Relaxed structures: FeCo3Zn4

Biaxial strain was applied to FeCo3Zn4 in the (001) plane. Positive strain is tensile. The atoms and the rest of the lattice relaxed, so that the only stress is the imposed one.

FeCo3Zn4 (P4/mmm), spin-polarized, relaxed in r2SCAN (VASP):
{"group": "P4/mmm", "cell": {"a": 2.615, "c": 14.339}, "sites": [["Co", "1b", 0, 0, 0.5], ["Co", "2g", 0, 0, 0.2532], ["Fe", "1a", 0, 0, 0], ["Zn", "2h", 0.5, 0.5, 0.1293], ["Zn", "2h", 0.5, 0.5, 0.3769]]}

FeCo3Zn4 (P4/mmm), -3% biaxial strain in the (001) plane, spin-polarized, relaxed in r2SCAN (VASP) (doubtful: the run may have ended in a false, metastable or unconverged electronic or spin state):
{"group": "P4/mmm", "cell": {"a": 2.537, "c": 15.334}, "sites": [["Co", "1b", 0, 0, 0.5], ["Co", "2g", 0, 0, 0.2517], ["Fe", "1a", 0, 0, 0], ["Zn", "2h", 0.5, 0.5, 0.1276], ["Zn", "2h", 0.5, 0.5, 0.3758]]}

FeCo3Zn4 (P4/mmm), -3% biaxial strain in the (001) plane, spin-polarized, relaxed in PBEsol (VASP):
{"group": "P4/mmm", "cell": {"a": 2.476, "c": 15.007}, "sites": [["Co", "1b", 0, 0, 0.5], ["Co", "2g", 0, 0, 0.2523], ["Fe", "1a", 0, 0, 0], ["Zn", "2h", 0.5, 0.5, 0.1287], ["Zn", "2h", 0.5, 0.5, 0.3762]]}

FeCo3Zn4 (P4/mmm), -1.5% biaxial strain in the (001) plane, spin-polarized, relaxed in r2SCAN (VASP):
{"group": "P4/mmm", "cell": {"a": 2.576, "c": 14.584}, "sites": [["Co", "1b", 0, 0, 0.5], ["Co", "2g", 0, 0, 0.2532], ["Fe", "1a", 0, 0, 0], ["Zn", "2h", 0.5, 0.5, 0.1291], ["Zn", "2h", 0.5, 0.5, 0.3768]]}

FeCo3Zn4 (P4/mmm), -1.5% biaxial strain in the (001) plane, spin-polarized, relaxed in PBEsol (VASP):
{"group": "P4/mmm", "cell": {"a": 2.514, "c": 14.694}, "sites": [["Co", "1b", 0, 0, 0.5], ["Co", "2g", 0, 0, 0.2527], ["Fe", "1a", 0, 0, 0], ["Zn", "2h", 0.5, 0.5, 0.1294], ["Zn", "2h", 0.5, 0.5, 0.3765]]}

FeCo3Zn4 (P4/mmm), +1.5% biaxial strain in the (001) plane, spin-polarized, relaxed in r2SCAN (VASP):
{"group": "P4/mmm", "cell": {"a": 2.654, "c": 14.057}, "sites": [["Co", "1b", 0, 0, 0.5], ["Co", "2g", 0, 0, 0.2533], ["Fe", "1a", 0, 0, 0], ["Zn", "2h", 0.5, 0.5, 0.1296], ["Zn", "2h", 0.5, 0.5, 0.377]]}

FeCo3Zn4 (P4/mmm), +1.5% biaxial strain in the (001) plane, spin-polarized, relaxed in PBEsol (VASP):
{"group": "P4/mmm", "cell": {"a": 2.591, "c": 13.978}, "sites": [["Co", "1b", 0, 0, 0.5], ["Co", "2g", 0, 0, 0.2536], ["Fe", "1a", 0, 0, 0], ["Zn", "2h", 0.5, 0.5, 0.1308], ["Zn", "2h", 0.5, 0.5, 0.3769]]}

FeCo3Zn4 (P4/mmm), +3% biaxial strain in the (001) plane, spin-polarized, relaxed in r2SCAN (VASP):
{"group": "P4/mmm", "cell": {"a": 2.693, "c": 13.772}, "sites": [["Co", "1b", 0, 0, 0.5], ["Co", "2g", 0, 0, 0.2535], ["Fe", "1a", 0, 0, 0], ["Zn", "2h", 0.5, 0.5, 0.13], ["Zn", "2h", 0.5, 0.5, 0.3772]]}

FeCo3Zn4 (P4/mmm), +3% biaxial strain in the (001) plane, spin-polarized, relaxed in PBEsol (VASP):
{"group": "P4/mmm", "cell": {"a": 2.629, "c": 13.573}, "sites": [["Co", "1b", 0, 0, 0.5], ["Co", "2g", 0, 0, 0.254], ["Fe", "1a", 0, 0, 0], ["Zn", "2h", 0.5, 0.5, 0.1315], ["Zn", "2h", 0.5, 0.5, 0.377]]}

FeCo3Zn4 (P4/mmm), +3% biaxial strain in the (001) plane, other dimensions held, spin-polarized, relaxed in r2SCAN (VASP):
{"group": "P4/mmm", "cell": {"a": 2.693, "c": 14.346}, "sites": [["Co", "1b", 0, 0, 0.5], ["Co", "2g", 0, 0, 0.2538], ["Fe", "1a", 0, 0, 0], ["Zn", "2h", 0.5, 0.5, 0.1304], ["Zn", "2h", 0.5, 0.5, 0.3775]]}

FeCo3Zn4 (P4/mmm), +3% biaxial strain in the (001) plane, other dimensions held, spin-polarized, relaxed in PBEsol (VASP):
{"group": "P4/mmm", "cell": {"a": 2.629, "c": 14.363}, "sites": [["Co", "1b", 0, 0, 0.5], ["Co", "2g", 0, 0, 0.2539], ["Fe", "1a", 0, 0, 0], ["Zn", "2h", 0.5, 0.5, 0.1313], ["Zn", "2h", 0.5, 0.5, 0.3771]]}
